Computed properties of Ba4AsO6 (R-3c)

Ba4AsO6 was derived from Ba4BiO6 (R-3c) by replacing Bi by As.

How was it computed?
r2SCAN: meta-GGA DFT (our DFT code), gave the structure
HSE06: hybrid DFT (our DFT code), relaxed for itself
PBEsol: plane-wave DFT (our DFT code), relaxed for itself

Computing times, on virtual CPUs of a shared AMD EPYC server
Method | k-points | One run
r2SCAN (our DFT code) | 4×4×4 | 73 s on 1 CPU
r2SCAN (VASP) | 4×4×4 | not given
PBEsol (our DFT code) | 4×4×4 | 48 s on 1 CPU
MS-PBEl (VASP) | 4×4×4 | not given
r2SCAN (our DFT code, second run) | 4×4×4 | 52 s on 1 CPU
HSE06 (our DFT code) | 4×4×4 | 60 s on 6 CPUs
HSE12s+SOC (our DFT code) | 4×4×4 | 6.5 min on 16 CPUs
One run is the wall time to compute the 22-atom cell from scratch, at fixed geometry with those k-points, plus any analysis of its bands, orbitals and charges, which differs between methods.

A machine-learned potential finds that this structure, once disturbed, distorts and gains at least 72 meV per atom.

What does the calculation predict?
Property | Method and value
Formation energy (eV/atom) | r2SCAN gives −2.380, HSE06 gives −2.179, PBEsol gives −2.293
Volume per atom (Å³) | r2SCAN gives 17.78, HSE06 gives 17.77, PBEsol gives 17.26
Bulk modulus (GPa) | HSE06 gives 62, PBEsol gives 78
Shear modulus (GPa) | HSE06 gives 33, PBEsol gives 37
Debye temperature from elasticity (K) | HSE06 gives 296, PBEsol gives 312
Highest TO phonon at Γ (cm⁻¹) | HSE06 gives 472, PBEsol gives 442

It has no band gap in r2SCAN. It has none in HSE06 or HSE12s+SOC either. The hybrid HSE06 in the program VASP has no result, as it failed a test of convergence.

What is known of its stability?
At 0 K, PBEsol finds it unstable, with imaginary vibration at the zone centre (down to 437i cm⁻¹).

Where are the atoms?
data_Ba4AsO6
_symmetry_space_group_name_H-M 'R-3c'
_symmetry_Int_Tables_number 167
_cell_length_a 10.273
_cell_length_b 10.273
_cell_length_c 12.838
_cell_angle_alpha 90
_cell_angle_beta 90
_cell_angle_gamma 120
loop_
_atom_site_label
_atom_site_fract_x
_atom_site_fract_y
_atom_site_fract_z
O1 0.1731 0.0216 0.0922
Ba1 0 0 0.25
Ba2 0 0.3707 0.25
As1 0 0 0

As has 6 O at 2.05 Å.